Computed properties of Na2TlAs (P21/m)

The starting structure is a calculated one from the Alexandria database (agm003622800).

Method
The geometry is from HSE06 (our DFT code, 420 eV cutoff) under symmetry constraints. Single-point runs followed with the hybrid HISS+SOC (our DFT code). Values from r2SCAN (our DFT code) and the machine-learned potential PET-OMat-S follow a separate relaxation.

Computing times, on virtual CPUs of a shared AMD EPYC server
Method | k-points | One run
HSE06 (our DFT code) | 5×6×4 | 56 s on 4 CPUs
HSE06 (VASP) | 3×4×2 | not given
r2SCAN (our DFT code) | 5×6×4 | 43 s on 1 CPU
r2SCAN+D4 (our DFT code) | 5×6×4 | 33 s on 1 CPU
HISS+SOC (our DFT code) | 3×3×2 | 2.5 min on 2 CPUs
PET-OMat-S | n/a | under 1 s on 1 CPU
One run is the wall time to compute the 8-atom cell from scratch, at fixed geometry with those k-points, plus any analysis of its bands, orbitals and charges, which differs between methods. Semilocal runs correct the energies, forces and stresses of HSE06 (VASP) for a coarse k-mesh, and a single run's time leaves them out.

HISS is a doubly range-separated hybrid on PBE, with exact exchange only at middle range.

Structure
The crystal is monoclinic (P21/m). Its primitive cell in POSCAR format:
Na2TlAs
1.0
6.4674 0 0.0183
0 4.4808 0
-3.029 0 7.3134
Na As Tl
4 2 2
Direct
0.1439 0.75 0.4119
0.8561 0.25 0.5881
0.7985 0.75 0.9359
0.2015 0.25 0.0641
0.172 0.75 0.802
0.828 0.25 0.198
0.5634 0.75 0.2443
0.4366 0.25 0.7557

Properties
Property | Method and value
Band gap (eV) | HSE06 gives 0.53, r2SCAN gives 0.46, HISS+SOC gives 0.66
Formation energy (eV/atom) | HSE06 gives −0.347, r2SCAN gives −0.415, PET-OMat-S gives −0.312
Volume per atom (Å³) | HSE06 gives 26.52, r2SCAN gives 25.93, PET-OMat-S gives 27.35
Bulk modulus (GPa) | PET-OMat-S gives 17
Harmonic-mean electron mass (m_e) | r2SCAN gives 0.145
Harmonic-mean hole mass (m_e) | r2SCAN gives 0.90
Shear modulus (GPa) | PET-OMat-S gives 8
Debye temperature from elasticity (K) | PET-OMat-S gives 143

In HSE06 the gap is indirect. PBEsol in our DFT code disagrees on the band gap, giving 0.00 eV. Local-orbital LDA in the program SIESTA disagrees on the band gap, giving 0.05 eV.

Stability
At 0 K, PBEsol in our DFT code finds no imaginary vibration at the zone centre.